Cubic Hf3TiNi4Si4 from first principles

Hf3TiNi4Si4 was built from TiNiSi (F-43m; itself made from NiSi2 by substitution) by replacing 75% of the Ti by Hf in an ordered pattern.

How was it computed?
We optimised the atoms and lattice with plane-wave PBEsol in VASP, keeping the symmetry. We then ran G0W0@PBEsol (VASP) on the result. For comparison we relaxed it with the machine-learned potential MACE-MPA-0.

Computing times, on virtual CPUs of a shared Intel Xeon server
Method | k-points | One run
PBEsol (VASP) | 5×5×5 | not given
rSCAN (GPAW) | 5×5×5 | 12 min on 2 CPUs
G0W0@PBEsol (VASP) | 2×2×2 | not given
MACE-MPA-0 | n/a | under 1 s on 1 CPU
One run is the wall time to compute the 12-atom cell from scratch, at fixed geometry with those k-points, plus any analysis of its bands, orbitals and charges, which differs between methods.

The G0W0@PBEsol gap is rough, as its k-mesh is coarse. The properties listed below are for a state with no moment on Ni.

What does the calculation predict?
Property | Method and value
Band gap (eV) | PBEsol gives 0.71, G0W0@PBEsol gives 1.13
Formation energy (eV/atom) | PBEsol gives −0.838, MACE-MPA-0 gives −0.756
Volume per atom (Å³) | PBEsol gives 15.22, MACE-MPA-0 gives 15.59
Bulk modulus (GPa) | PBEsol gives 168, MACE-MPA-0 gives 158

In PBEsol the gap is nearly direct in this ordered cell; the valence edge is mainly Hf d, Ti d and Ni p.

What is known of its stability?
At 0 K, PBEsol finds no imaginary vibration at the zone centre. Its PBEsol energy of mixing from TiNiSi and HfNiSi in the F-43m structure is +10 meV/atom.

Where are the atoms?
data_Hf3TiNi4Si4
_symmetry_space_group_name_H-M 'P-43m'
_symmetry_Int_Tables_number 215
_cell_length_a 5.673
_cell_length_b 5.673
_cell_length_c 5.673
_cell_angle_alpha 90
_cell_angle_beta 90
_cell_angle_gamma 90
loop_
_atom_site_label
_atom_site_fract_x
_atom_site_fract_y
_atom_site_fract_z
Si1 0 0 0
Si2 0 0.5 0.5
Ti1 0.5 0.5 0.5
Hf1 0 0 0.5
Ni1 0.2556 0.2556 0.7444